Relaxed structures: Sb4S3Se3

Sheets with different numbers of (001) layers were taken from layered Sb4S3Se3, stacked as in the bulk. Indices refer to the conventional cell of the ordered crystal (Pmc21). Each sheet stands free in vacuum, and its atoms and in-plane lattice relaxed.

Sb4S3Se3 (Pmc21), relaxed in PBE+D3(BJ) (VASP):
{"group": "Pmc2_1", "cell": {"a": 3.915, "b": 11.115, "c": 11.329}, "sites": [["S", "2a", 0, 0.0525, 0.713], ["S", "2a", 0, 0.3006, 0.8783], ["S", "2b", 0.5, 0.1918, 0.1264], ["Sb", "2a", 0, 0.0785, 0.0248], ["Sb", "2a", 0, 0.2912, 0.3424], ["Sb", "2b", 0.5, 0.2071, 0.6563], ["Sb", "2b", 0.5, 0.4104, 0.9811], ["Se", "2a", 0, 0.3824, 0.5577], ["Se", "2b", 0.5, 0.1151, 0.4415], ["Se", "2b", 0.5, 0.4559, 0.2785]]}

A sheet of Sb4S3Se3 (Pmc21), 1 layer, relaxed in PBE+D3(BJ) (VASP):
10
Lattice="3.8946 0 0 0 9.3338 0 0 0 17.9226" pbc="T T F"
Se 1.947 3.438 5.549
Sb 0 2.213 6.89
S 0 7.634 7.649
Sb 1.947 5.75 8.011
Se 0 3.874 8.976
Se 1.947 0.814 9.069
Sb 0 8.292 10.056
S 1.947 6.401 10.417
Sb 1.947 2.474 11.151
S 0 1.328 12.327

A sheet of Sb4S3Se3 (Pmc21), 2 layers, relaxed in PBE+D3(BJ) (VASP):
20
Lattice="3.9021 0 0 0 11.0876 0 0 0 23.5865" pbc="T T F"
Se 1.951 5.014 6.389
Sb 0 3.283 7.237
S 0 7.823 7.481
Se 1.951 1.207 8.371
Sb 1.951 6.647 8.647
Sb 0 10.215 9.359
Se 0 4.225 9.661
S 1.951 8.883 10.47
Sb 1.951 2.287 10.784
S 0 0.554 11.469
Se 1.951 5.992 12.124
Sb 0 7.843 12.902
S 0 3.268 13.284
Se 1.951 9.803 13.995
Sb 1.951 4.569 14.409
Sb 0 0.999 15.097
Se 0 6.767 15.319
S 1.951 2.195 16.259
Sb 1.951 8.846 16.41
S 0 10.457 17.164
